Relaxed structures: YCuZn

In YCuZn, every Zn atom was replaced by Al, Ag or In. Each began in the structure of YCuZn, and the atoms and the lattice relaxed within its symmetry.

YCuZn (C2/m), relaxed in r2SCAN (our DFT code):
{"group": "C2/m", "cell": {"a": 9.705, "b": 4.35, "c": 6.938, "beta": 130.56}, "sites": [["Cu", "4i", 0.1584, 0.5, 0.7088], ["Y", "4i", 0.0488, 0, 0.2982], ["Zn", "4i", 0.1711, 0.5, 0.1088]]}

YCuZn (C2/m), relaxed in PBEsol (our DFT code):
{"group": "C2/m", "cell": {"a": 9.62, "b": 4.303, "c": 6.834, "beta": 130.21}, "sites": [["Cu", "4i", 0.1579, 0.5, 0.7075], ["Y", "4i", 0.0501, 0, 0.2997], ["Zn", "4i", 0.171, 0.5, 0.1066]]}

YCuZn (C2/m), relaxed in vdW-DF2 (VASP):
{"group": "C2/m", "cell": {"a": 10.419, "b": 4.441, "c": 7.23, "beta": 131.92}, "sites": [["Cu", "4i", 0.1645, 0.5, 0.6808], ["Y", "4i", 0.0182, 0, 0.2723], ["Zn", "4i", 0.169, 0.5, 0.1459]]}

YCuZn (C2/m), relaxed in r2SCAN+rVV10 (our DFT code):
{"group": "C2/m", "cell": {"a": 9.651, "b": 4.334, "c": 6.897, "beta": 130.47}, "sites": [["Cu", "4i", 0.158, 0.5, 0.709], ["Y", "4i", 0.0498, 0, 0.2988], ["Zn", "4i", 0.1712, 0.5, 0.1079]]}

YCuAl (C2/m), relaxed in PBEsol (our DFT code):
{"group": "C2/m", "cell": {"a": 9.916, "b": 4.261, "c": 6.996, "beta": 130.29}, "sites": [["Al", "4i", 0.1703, 0.5, 0.0948], ["Cu", "4i", 0.1594, 0.5, 0.709], ["Y", "4i", 0.0556, 0, 0.314]]}

YCuAl (C2/m), relaxed in vdW-DF2 (VASP):
{"group": "C2/m", "cell": {"a": 10.267, "b": 4.422, "c": 7.208, "beta": 131.04}, "sites": [["Al", "4i", 0.1659, 0.5, 0.1077], ["Cu", "4i", 0.168, 0.5, 0.717], ["Y", "4i", 0.0442, 0, 0.3029]]}

YCuAl (C2/m), relaxed in r2SCAN+rVV10 (our DFT code):
{"group": "C2/m", "cell": {"a": 9.997, "b": 4.287, "c": 7.036, "beta": 130.51}, "sites": [["Al", "4i", 0.1698, 0.5, 0.0965], ["Cu", "4i", 0.1615, 0.5, 0.712], ["Y", "4i", 0.0534, 0, 0.3117]]}

YCuAg (C2/m), relaxed in PBEsol (our DFT code):
{"group": "C2/m", "cell": {"a": 9.784, "b": 4.008, "c": 6.984, "beta": 123.52}, "sites": [["Ag", "4i", 0.1769, 0.5, 0.0852], ["Cu", "4i", 0.1386, 0.5, 0.6675], ["Y", "4i", 0.0579, 0, 0.3013]]}

YCuAg (C2/m), relaxed in vdW-DF2 (VASP):
{"group": "C2/m", "cell": {"a": 10.272, "b": 4.014, "c": 7.469, "beta": 122.18}, "sites": [["Ag", "4i", 0.1725, 0.5, 0.0856], ["Cu", "4i", 0.1403, 0.5, 0.6467], ["Y", "4i", 0.0487, 0, 0.295]]}

YCuAg (C2/m), relaxed in r2SCAN+rVV10 (our DFT code):
{"group": "C2/m", "cell": {"a": 9.844, "b": 4.023, "c": 7.026, "beta": 123.45}, "sites": [["Ag", "4i", 0.1779, 0.5, 0.0863], ["Cu", "4i", 0.1381, 0.5, 0.6672], ["Y", "4i", 0.058, 0, 0.3011]]}

YCuIn (C2/m), relaxed in PBEsol (our DFT code):
{"group": "C2/m", "cell": {"a": 10.31, "b": 4.329, "c": 7.141, "beta": 128.78}, "sites": [["Cu", "4i", 0.147, 0.5, 0.6826], ["In", "4i", 0.1739, 0.5, 0.0981], ["Y", "4i", 0.0579, 0, 0.3206]]}

YCuIn (C2/m), relaxed in vdW-DF2 (VASP):
{"group": "C2/m", "cell": {"a": 10.807, "b": 4.467, "c": 7.451, "beta": 128.49}, "sites": [["Cu", "4i", 0.1468, 0.5, 0.6712], ["In", "4i", 0.1731, 0.5, 0.1027], ["Y", "4i", 0.0552, 0, 0.3203]]}

YCuIn (C2/m), relaxed in r2SCAN+rVV10 (our DFT code):
{"group": "C2/m", "cell": {"a": 10.418, "b": 4.358, "c": 7.179, "beta": 129.14}, "sites": [["Cu", "4i", 0.148, 0.5, 0.6841], ["In", "4i", 0.1741, 0.5, 0.1002], ["Y", "4i", 0.0556, 0, 0.318]]}

YCuAl (C2/m), held on the lattice of YCuZn, relaxed in r2SCAN (our DFT code):
{"group": "C2/m", "cell": {"a": 9.705, "b": 4.349, "c": 6.937, "beta": 130.56}, "sites": [["Al", "4i", 0.1697, 0.5, 0.0968], ["Cu", "4i", 0.1608, 0.5, 0.7139], ["Y", "4i", 0.0548, 0, 0.3105]]}

YCuAl (C2/m), held on the lattice of YCuZn, relaxed in PBEsol (our DFT code):
{"group": "C2/m", "cell": {"a": 9.62, "b": 4.303, "c": 6.834, "beta": 130.22}, "sites": [["Al", "4i", 0.1703, 0.5, 0.0956], ["Cu", "4i", 0.1595, 0.5, 0.7103], ["Y", "4i", 0.0563, 0, 0.3124]]}

YCuAl (C2/m), held on the lattice of YCuZn, relaxed in vdW-DF2 (VASP):
{"group": "C2/m", "cell": {"a": 10.443, "b": 4.443, "c": 7.23, "beta": 132.05}, "sites": [["Al", "4i", 0.1658, 0.5, 0.1116], ["Cu", "4i", 0.1697, 0.5, 0.7169], ["Y", "4i", 0.0402, 0, 0.2989]]}

YCuAl (C2/m), held on the lattice of YCuZn, relaxed in r2SCAN+rVV10 (our DFT code):
{"group": "C2/m", "cell": {"a": 9.651, "b": 4.334, "c": 6.898, "beta": 130.48}, "sites": [["Al", "4i", 0.1698, 0.5, 0.0962], ["Cu", "4i", 0.1603, 0.5, 0.7129], ["Y", "4i", 0.0556, 0, 0.3113]]}
